Computed properties of B7P2Bi3Sb2 (R3m)

This crystal was built from B7P2As3Sb2 (R3m; itself made from BAs by substitution) by replacing As by Bi.

Method
Our DFT code relaxed the cell in r2SCAN, with our DFT code's soft PAW datasets, plane waves to 500 eV, Gaussian smearing of 0.1 eV. A copy was also relaxed with the hybrid HSE06 (our DFT code) and PBEsol (our DFT code).

Computing times, on virtual CPUs of a shared AMD EPYC server
Method | k-points | One run
r2SCAN (our DFT code) | 8×8×8 | 3.2 min on 1 CPU
PBEsol (our DFT code) | 8×8×8 | 2 min on 1 CPU
SCAN (VASP) | 8×8×8 | not given
PBEsol0 (our DFT code) | 5×5×5 | 81 s on 4 CPUs
HSE06 (our DFT code) | 8×8×8 | 74 s on 16 CPUs
One run is the wall time to compute the 14-atom cell from scratch, at fixed geometry with those k-points, plus any analysis of its bands, orbitals and charges, which differs between methods. Semilocal runs correct the energies, forces and stresses of PBEsol0 (our DFT code) for a coarse k-mesh, and a single run's time leaves them out.

Spin-orbit coupling is left out of the properties listed below, though the crystal holds Bi and Sb. The formation energy's elemental references include orthorhombic P.

Structure
The crystal is trigonal (R3m). Its primitive cell in extended XYZ format, in Å:
14
Lattice="0.317 -3.1466 -1.8259 0 0 -3.6518 20.7078 3.146 1.8259" pbc="T T T"
B 14.155 -0.693 -3.652
B 11.407 1.149 0
B 8.481 -0.205 -1.826
B 5.35 -1.58 -3.652
B 1.913 0.193 0
B 20.223 2.038 0
B 17.07 0.66 -1.826
P 21.024 -0.001 -3.652
P 12.221 -0.888 -3.652
Bi 17.842 1.798 0
Bi 6.111 -0.444 -1.826
Bi 3.015 -1.815 -3.652
Sb 14.84 0.436 -1.826
Sb 9.131 0.92 0

Stability
At 0 K, r2SCAN finds no imaginary vibration at the zone centre. In r2SCAN it is unstable against its elements.

Properties
Property | Method and value
Band gap (eV) | r2SCAN gives 0.19, HSE06 gives 0.70, PBEsol gives 0.11
Formation energy (eV/atom) | r2SCAN gives 0.459, HSE06 gives 0.458, PBEsol gives 0.486
Volume per atom (Å³) | r2SCAN gives 17.26, HSE06 gives 16.98, PBEsol gives 16.96
Bulk modulus (GPa) | PBEsol gives 104

The r2SCAN gap is so narrow that the bands may be crossed or inverted. The hybrid PBEsol0 in our DFT code disagrees on the band gap, giving 1.29 eV. GAM in the program VASP disagrees on the formation energy, giving 0.684 eV/atom.